Computed properties of PdZrAs2 (P4/nmm)

The starting structure is a calculated one from the Alexandria database (agm002368953).

How was it computed?
r2SCAN: meta-GGA DFT (our DFT code), gave the structure
HSE06: hybrid DFT (our DFT code), at the r2SCAN geometry
PBEsol: plane-wave DFT (our DFT code), relaxed for itself
PET-OMAD-S: machine-learned potential, relaxed for itself

Computing times, on virtual CPUs of a shared Intel Xeon server
Method | k-points | One run
r2SCAN (our DFT code) | 10×10×4 | 2.4 min on 1 CPU
r2SCAN (VASP) | 10×10×4 | not given
PBEsol (our DFT code) | 10×10×4 | 69 s on 1 CPU
MS-PBEl (VASP) | 10×10×4 | not given
r2SCAN+SOC (our DFT code) | 10×10×4 | 2.3 min on 2 CPUs
HSE06 (our DFT code) | 10×10×4 | 3 min on 8 CPUs
PET-OMAD-S | n/a | under 1 s on 1 CPU
One run is the wall time to compute the 8-atom cell from scratch, at fixed geometry with those k-points, plus any analysis of its bands, orbitals and charges, which differs between methods.

HSE06 tends to make a metal's bands too wide and its moments too large, so a GGA is often nearer to measurement. The density of states is a broadened average over interpolated bands, and can be 20% or more from the value at the Fermi level itself.

Where are the atoms?
{"space_group": "P4/nmm (No. 129, origin choice 1)", "abc_angstrom": [3.879, 3.879, 9.376], "angles": [90, 90, 90], "sites": [["As", "2b", 0, 0, 0.5], ["As", "2c", 0, 0.5, 0.1829], ["Zr", "2c", 0.5, 0, 0.2724], ["Pd", "2a", 0, 0, 0]]}

What does the calculation predict?
Property | r2SCAN | HSE06 | PBEsol | PET-OMAD-S
Formation energy (eV/atom) | −0.810 | n/a | −0.801 | −0.808
Volume per atom (Å³) | 17.64 | n/a | 17.14 | 17.16
Bulk modulus (GPa) | n/a | n/a | n/a | 131
Density of states at E_F (states/eV per atom) | 0.57 | 0.35 | 0.57 | n/a
Highest phonon at Γ (cm⁻¹) | n/a | n/a | 226 | 231

It has no band gap in r2SCAN. It has none in HSE06 either.

What is known of its stability?
At 0 K, PBEsol finds a vibration that is very soft or unstable.